Computed properties of Al3GaTe4 (Pm-3m)

Al3GaTe4 was derived from GaTe (Fm-3m) by replacing 75% of the Ga by Al in an ordered pattern.

The geometry is from r2SCAN (our DFT code, 500 eV cutoff) under symmetry constraints. Values from the hybrid HSE06 (our DFT code), PBEsol (GPAW) and the machine-learned potential PET-MAD-S 1.6 follow a separate relaxation.

Computing times, on virtual CPUs of a shared AMD EPYC server
Method | k-points | One run
r2SCAN (our DFT code) | 6×6×6 | 28 s on 1 CPU
r2SCAN (VASP) | 6×6×6 | not given
PBEsol (GPAW) | 6×6×6 | not given
HSE06 (our DFT code) | 5×5×5 | 33 s on 4 CPUs
HISS (our DFT code) | 5×5×5 | 32 s on 4 CPUs
PET-MAD-S 1.6 | n/a | under 1 s on 1 CPU
One run is the wall time to compute the 8-atom cell from scratch, at fixed geometry with those k-points, plus any analysis of its bands, orbitals and charges, which differs between methods.

HSE06 tends to make a metal's bands too wide and its moments too large, so a GGA is often nearer to measurement. The density of states is a broadened average over interpolated bands, and can be 20% or more from the value at the Fermi level itself.

The crystal is cubic (Pm-3m). Its primitive cell in JSON:
{"lattice_angstrom": [[0.0, 5.8433, 0.0], [0.0, 0.0, 5.8433], [5.8433, 0.0, 0.0]], "species": ["Al", "Al", "Al", "Ga", "Te", "Te", "Te", "Te"], "fractional": [[0.0, 0.0, 0.0], [0.0, 0.5, 0.5], [0.5, 0.0, 0.5], [0.5, 0.5, 0.0], [0.5, 0.5, 0.5], [0.5, 0.0, 0.0], [0.0, 0.5, 0.0], [0.0, 0.0, 0.5]]}

At 0 K, r2SCAN finds no imaginary vibration at the zone centre.

Property | r2SCAN | HSE06 | PBEsol | PET-MAD-S 1.6
Formation energy (eV/atom) | −0.234 | −0.257 | −0.243 | −0.293
Volume per atom (Å³) | 24.94 | 24.62 | 24.19 | 24.65
Bulk modulus (GPa) | n/a | 56 | 61 | 60
Density of states within 0.4 eV of E_F (states/eV per atom) | 0.34 | 0.34 | 0.35 | n/a

It has no band gap in r2SCAN. It has none in HSE06 or HISS either.